Relaxed structures: TiO2

In TiO2, one Ti atom in 8 was replaced by Cu or Au. All runs used one cell of 24 atoms, in which the atoms and the lattice relaxed.

Cu substituting for Ti in TiO2 (Pnma), 1 in 8, spin-polarized, relaxed in HSE06:
24
Lattice="0.0181 2.9368 4.9157 0.0181 -2.9368 4.9157 9.5313 0 0.0358" pbc="T T T"
O 5.143 -0.725 1.549
O 2.706 0.734 1.73
Ti 6.097 0.734 2.288
Ti 3.456 -0.683 2.654
O 6.948 -0.739 3.35
O 4.45 0.734 3.484
O 9.078 -2.203 3.812
O 9.174 0.734 4.031
O 2.179 -0.729 4.105
O 2.179 2.198 4.105
Ti 8.194 -0.694 4.788
Ti 8.194 2.162 4.788
Cu 1.356 -2.203 4.934
Ti 1.378 0.734 5.127
O 0.383 -0.865 5.742
O 0.383 2.334 5.742
O 7.403 -2.203 5.808
O 7.409 0.734 5.815
O 5.161 -0.743 6.465
O 2.584 0.734 6.567
Ti 6.038 0.734 7.327
Ti 3.474 -0.785 7.569
O 6.966 -0.729 8.266
O 4.476 0.734 8.361

Cu substituting for Ti in TiO2 (Pnma), 1 in 8, spin-polarized, relaxed in PBEsol:
24
Lattice="0.0427 2.9314 4.8712 0.0427 -2.9314 4.8712 9.4559 0 0.0837" pbc="T T T"
O 5.055 -0.729 1.494
O 2.611 0.733 1.762
Ti 6.052 0.733 2.187
Ti 3.432 -0.71 2.734
O 6.93 -0.731 3.237
O 4.434 0.733 3.485
O 9.188 -2.199 3.892
O 9.204 0.733 3.963
O 2.201 -0.732 4.201
O 2.201 2.197 4.201
Ti 8.202 -0.721 4.632
Ti 8.202 2.187 4.632
Cu 1.358 -2.199 5.063
Ti 1.333 0.733 5.237
O 7.328 -2.199 5.66
O 7.374 0.733 5.698
O 0.353 -0.805 5.834
O 0.353 2.27 5.834
O 5.098 -0.736 6.365
O 2.587 0.733 6.63
Ti 6.055 0.733 7.13
Ti 3.474 -0.756 7.605
O 6.973 -0.735 8.108
O 4.5 0.733 8.328

Cu substituting for Ti in TiO2 (Pnma), 1 in 8, spin-polarized, relaxed in r2SCAN:
24
Lattice="0.0411 2.9429 4.8555 0.0411 -2.9429 4.8555 9.4803 0 0.0802" pbc="T T T"
O 5.059 -0.73 1.481
O 2.608 0.736 1.78
Ti 6.068 0.736 2.154
Ti 3.44 -0.708 2.746
O 6.954 -0.734 3.202
O 4.45 0.736 3.483
O 9.226 -2.207 3.867
O 9.235 0.736 3.942
O 2.207 -0.741 4.214
O 2.207 2.212 4.214
Ti 8.224 -0.723 4.592
Ti 8.224 2.194 4.592
Cu 1.347 -2.207 5.065
Ti 1.341 0.736 5.24
O 7.344 -2.207 5.616
O 7.384 0.736 5.65
O 0.344 -0.808 5.826
O 0.344 2.28 5.826
O 5.101 -0.742 6.336
O 2.584 0.736 6.629
Ti 6.065 0.736 7.082
Ti 3.481 -0.763 7.602
O 6.995 -0.737 8.057
O 4.517 0.736 8.3

Cu substituting for Ti in TiO2 (Pnma), 1 in 8, spin-polarized, relaxed in r2SCAN+rVV10:
24
Lattice="0.0409 2.9371 4.8235 0.0409 -2.9371 4.8235 9.3455 0 0.08" pbc="T T T"
O 4.916 -0.731 1.434
O 2.509 0.734 1.907
Ti 5.969 0.734 2.028
Ti 3.398 -0.71 2.838
O 6.907 -0.727 3.033
O 4.45 0.734 3.494
O 9.175 -2.203 3.804
O 9.183 0.734 3.881
O 2.23 -0.739 4.342
O 2.23 2.208 4.342
Ti 8.13 -0.724 4.446
Ti 8.13 2.193 4.446
Cu 1.324 -2.203 5.135
Ti 1.296 0.734 5.324
O 7.189 -2.203 5.425
O 7.238 0.734 5.474
O 0.27 -0.807 5.827
O 0.27 2.275 5.827
O 4.957 -0.738 6.258
O 2.486 0.734 6.744
Ti 5.971 0.734 6.916
Ti 3.438 -0.758 7.661
O 6.947 -0.741 7.856
O 4.514 0.734 8.28

Au substituting for Ti in TiO2 (Pnma), 1 in 8, spin-polarized, relaxed in HSE06:
24
Lattice="0.0853 2.9629 4.9157 0.0853 -2.9629 4.9157 9.6161 0 0.165" pbc="T T T"
O 5.192 -0.732 1.595
O 2.78 0.741 1.854
Ti 6.219 0.741 2.256
Ti 3.593 -0.694 2.806
O 7.052 -0.743 3.313
O 4.567 0.741 3.558
O 9.244 -2.222 3.951
O 9.298 0.741 4.047
O 2.328 -0.646 4.273
O 2.328 2.127 4.273
Ti 8.332 -0.705 4.693
Ti 8.332 2.187 4.693
Au 1.412 -2.222 5.102
Ti 1.459 0.741 5.398
O 7.496 -2.222 5.776
O 7.475 0.741 5.763
O 0.344 -0.729 5.868
O 0.344 2.21 5.868
O 5.278 -0.75 6.51
O 2.679 0.741 6.765
Ti 6.236 0.741 7.23
Ti 3.679 -0.787 7.722
O 7.137 -0.739 8.229
O 4.637 0.741 8.415

Au substituting for Ti in TiO2 (Pnma), 1 in 8, spin-polarized, relaxed in PBEsol:
24
Lattice="0.0852 2.9589 4.9006 0.0852 -2.9589 4.9006 9.6238 0 0.1642" pbc="T T T"
O 5.187 -0.736 1.563
O 2.781 0.74 1.839
Ti 6.206 0.74 2.235
Ti 3.595 -0.705 2.803
O 7.055 -0.739 3.296
O 4.581 0.74 3.553
O 9.269 -2.219 3.926
O 9.339 0.74 4.03
O 2.329 -0.633 4.262
O 2.329 2.113 4.262
Ti 8.344 -0.709 4.664
Ti 8.344 2.189 4.664
Au 1.421 -2.219 5.103
Ti 1.429 0.74 5.398
O 7.504 -2.219 5.746
O 7.492 0.74 5.744
O 0.33 -0.729 5.882
O 0.33 2.208 5.882
O 5.272 -0.744 6.463
O 2.686 0.74 6.761
Ti 6.239 0.74 7.192
Ti 3.68 -0.775 7.704
O 7.14 -0.74 8.197
O 4.65 0.74 8.413

Au substituting for Ti in TiO2 (Pnma), 1 in 8, spin-polarized, relaxed in r2SCAN:
24
Lattice="0.086 2.9726 4.8844 0.086 -2.9726 4.8844 9.659 0 0.1645" pbc="T T T"
O 5.196 -0.738 1.554
O 2.786 0.743 1.867
Ti 6.232 0.743 2.202
Ti 3.613 -0.704 2.825
O 7.085 -0.742 3.261
O 4.607 0.743 3.557
O 9.309 -2.229 3.894
O 9.371 0.743 3.994
O 2.347 -0.638 4.284
O 2.347 2.125 4.284
Ti 8.381 -0.712 4.619
Ti 8.381 2.198 4.619
Au 1.418 -2.229 5.106
Ti 1.442 0.743 5.409
O 7.528 -2.229 5.702
O 7.514 0.743 5.699
O 0.322 -0.727 5.864
O 0.322 2.214 5.864
O 5.282 -0.748 6.438
O 2.684 0.743 6.773
Ti 6.262 0.743 7.138
Ti 3.699 -0.782 7.71
O 7.171 -0.744 8.145
O 4.674 0.743 8.392

Au substituting for Ti in TiO2 (Pnma), 1 in 8, spin-polarized, relaxed in r2SCAN+rVV10:
24
Lattice="0.0839 2.9655 4.8586 0.0839 -2.9655 4.8586 9.4812 0 0.1627" pbc="T T T"
O 5.018 -0.737 1.506
O 2.657 0.741 2.029
Ti 6.099 0.741 2.069
Ti 3.551 -0.704 2.927
O 7.018 -0.738 3.074
O 4.6 0.741 3.574
O 9.231 -2.224 3.823
O 9.294 0.741 3.935
O 2.367 -0.637 4.439
O 2.367 2.12 4.439
Ti 8.25 -0.712 4.475
Ti 8.25 2.195 4.475
Au 1.382 -2.224 5.192
O 7.333 -2.224 5.5
Ti 1.383 0.741 5.503
O 7.322 0.741 5.505
O 0.233 -0.725 5.869
O 0.233 2.208 5.869
O 5.102 -0.746 6.365
O 2.567 0.741 6.912
Ti 6.134 0.741 6.976
Ti 3.634 -0.779 7.786
O 7.102 -0.745 7.933
O 4.662 0.741 8.383
